Relaxed structures: Sc4Au3Ge

Films of Sc4Au3Ge with (10-10) faces were cut to different thicknesses. Each has the bulk's composition, and bare surfaces. Indices refer to the conventional cell of the ordered crystal (R-3m). The in-plane lattice was held at the bulk's, and all atoms relaxed.

The (10-10) surface of Sc4Au3Ge (R-3m), 4.1 Å film, relaxed in r2SCAN:
24
Lattice="4.7528 0 0 0 23.7176 0 0 0 15.7279" pbc="T T F"
Ge 2.376 19.321 6.182
Au 2.376 2.119 6.44
Sc 2.376 16.575 6.443
Sc 2.376 21.957 6.444
Sc 2.376 10.956 6.641
Sc 2.376 5.033 6.754
Au 2.376 13.756 6.929
Au 2.376 7.956 7.151
Sc 0 1.01 7.489
Sc 0 18.926 7.526
Au 0 9.764 7.637
Ge 0 3.953 7.864
Au 0 15.812 7.864
Au 0 21.859 8.091
Sc 0 6.896 8.239
Sc 0 12.698 8.202
Au 2.376 23.668 8.576
Au 2.376 17.868 8.799
Sc 2.376 2.873 8.974
Sc 2.376 20.668 9.087
Au 2.376 5.787 9.288
Sc 2.376 9.666 9.283
Sc 2.376 15.049 9.285
Ge 2.376 12.303 9.546

The (10-10) surface of Sc4Au3Ge (R-3m), 4.1 Å film, relaxed in PBEsol:
24
Lattice="4.7246 0 0 0 23.3485 0 0 0 15.7279" pbc="T T F"
Ge 2.362 19.046 6.205
Sc 2.362 16.31 6.426
Sc 2.362 21.673 6.446
Au 2.362 2.073 6.495
Sc 2.362 4.941 6.717
Sc 2.362 10.781 6.654
Au 2.362 13.552 6.97
Au 2.362 7.841 7.126
Sc 0 1.008 7.524
Sc 0 18.632 7.534
Au 0 9.596 7.634
Ge 0 3.891 7.864
Au 0 15.566 7.864
Au 0 21.535 8.094
Sc 0 6.775 8.204
Sc 0 12.499 8.194
Au 2.362 23.291 8.602
Au 2.362 17.58 8.758
Sc 2.362 2.842 9.01
Sc 2.362 20.351 9.074
Au 2.362 5.71 9.233
Sc 2.362 9.458 9.282
Sc 2.362 14.821 9.302
Ge 2.362 12.086 9.523

The (10-10) surface of Sc4Au3Ge (R-3m), 5.5 Å film, relaxed in r2SCAN:
32
Lattice="4.7528 0 0 0 23.7176 0 0 0 17.0918" pbc="T T F"
Sc 2.376 16.695 6.207
Ge 2.376 19.413 6.289
Au 2.376 13.822 6.628
Sc 2.376 10.897 6.725
Au 2.376 7.831 6.796
Au 2.376 1.67 6.905
Sc 2.376 22.105 6.898
Sc 2.376 4.811 6.984
Sc 0 19.144 7.474
Au 0 9.779 7.575
Au 0 16.069 7.637
Ge 0 3.763 7.748
Sc 0 13.018 7.677
Sc 0 6.897 7.814
Sc 0 0.809 7.961
Au 0 21.815 8.373
Au 2.376 17.715 8.719
Sc 2.376 15.002 9.131
Sc 2.376 8.915 9.278
Ge 2.376 12.049 9.344
Sc 2.376 2.794 9.414
Au 2.376 6.033 9.517
Au 2.376 23.46 9.454
Sc 2.376 20.385 9.618
Sc 0 11.001 10.107
Au 0 14.142 10.187
Sc 0 17.424 10.194
Au 0 7.981 10.296
Sc 0 4.915 10.367
Au 0 1.99 10.464
Ge 0 20.117 10.803
Sc 0 22.834 10.885

The (10-10) surface of Sc4Au3Ge (R-3m), 5.5 Å film, relaxed in PBEsol:
32
Lattice="4.7246 0 0 0 23.3485 0 0 0 17.0918" pbc="T T F"
Sc 2.362 16.401 6.266
Ge 2.362 19.114 6.392
Sc 2.362 10.658 6.636
Au 2.362 13.565 6.679
Au 2.362 7.718 6.815
Au 2.362 1.776 6.925
Sc 2.362 4.749 6.852
Sc 2.362 21.824 6.864
Au 0 9.689 7.637
Sc 0 18.798 7.56
Sc 0 12.705 7.683
Au 0 15.752 7.712
Ge 0 3.776 7.772
Sc 0 6.762 7.803
Sc 0 0.871 7.917
Au 0 21.514 8.334
Au 2.362 17.4 8.757
Sc 2.362 14.695 9.175
Sc 2.362 8.804 9.289
Ge 2.362 11.79 9.32
Sc 2.362 2.861 9.408
Au 2.362 23.162 9.38
Au 2.362 5.877 9.455
Sc 2.362 20.116 9.532
Sc 0 10.816 10.24
Au 0 13.789 10.167
Sc 0 17.09 10.227
Au 0 7.848 10.277
Au 0 2.001 10.413
Sc 0 4.907 10.456
Ge 0 19.8 10.7
Sc 0 22.514 10.826

The (10-10) surface of Sc4Au3Ge (R-3m), 6.8 Å film, relaxed in r2SCAN:
40
Lattice="4.7528 0 0 0 23.7176 0 0 0 18.4557" pbc="T T F"
Sc 2.376 4.786 6.472
Au 2.376 1.772 6.552
Sc 2.376 16.67 6.585
Ge 2.376 19.399 6.593
Au 2.376 7.726 6.674
Sc 2.376 22.163 6.72
Sc 2.376 10.797 6.753
Au 2.376 13.754 6.784
Ge 0 3.848 7.477
Sc 0 0.936 7.618
Sc 0 6.691 7.749
Au 0 9.558 7.676
Sc 0 19.01 7.801
Sc 0 12.959 8.005
Au 0 16.023 8.062
Au 0 21.968 8.216
Sc 2.376 3.017 9.023
Au 2.376 17.854 9.094
Au 2.376 0 9.228
Sc 2.376 8.793 9.164
Ge 2.376 11.859 9.228
Sc 2.376 14.925 9.291
Au 2.376 5.864 9.361
Sc 2.376 20.701 9.433
Au 0 1.749 10.24
Au 0 7.695 10.394
Sc 0 10.759 10.45
Sc 0 4.708 10.654
Sc 0 17.027 10.707
Au 0 14.16 10.78
Sc 0 22.782 10.838
Ge 0 19.87 10.978
Sc 2.376 1.554 11.736
Au 2.376 9.964 11.672
Sc 2.376 12.92 11.703
Au 2.376 15.991 11.781
Ge 2.376 4.319 11.863
Sc 2.376 7.048 11.871
Au 2.376 21.946 11.904
Sc 2.376 18.932 11.983

The (10-10) surface of Sc4Au3Ge (R-3m), 6.8 Å film, relaxed in PBEsol:
40
Lattice="4.7246 0 0 0 23.3485 0 0 0 18.4557" pbc="T T F"
Sc 2.362 4.73 6.523
Au 2.362 1.786 6.617
Sc 2.362 16.384 6.56
Ge 2.362 19.095 6.598
Au 2.362 7.64 6.745
Sc 2.362 10.622 6.732
Sc 2.362 21.854 6.722
Au 2.362 13.516 6.767
Ge 0 3.788 7.55
Sc 0 0.914 7.624
Au 0 9.464 7.713
Sc 0 6.604 7.793
Sc 0 18.685 7.792
Sc 0 12.696 7.948
Au 0 15.731 8.042
Au 0 21.6 8.236
Sc 2.362 2.984 9.075
Au 2.362 17.551 9.063
Au 2.362 0 9.228
Sc 2.362 8.705 9.206
Ge 2.362 11.674 9.228
Sc 2.362 14.643 9.25
Au 2.362 5.797 9.393
Sc 2.362 20.365 9.381
Au 0 1.749 10.22
Au 0 7.618 10.413
Sc 0 10.653 10.508
Sc 0 4.664 10.663
Au 0 13.885 10.743
Sc 0 16.745 10.663
Sc 0 22.434 10.831
Ge 0 19.561 10.906
Sc 2.362 1.495 11.734
Au 2.362 9.833 11.689
Sc 2.362 12.726 11.724
Au 2.362 15.708 11.711
Au 2.362 21.562 11.838
Ge 2.362 4.253 11.858
Sc 2.362 6.965 11.896
Sc 2.362 18.619 11.933
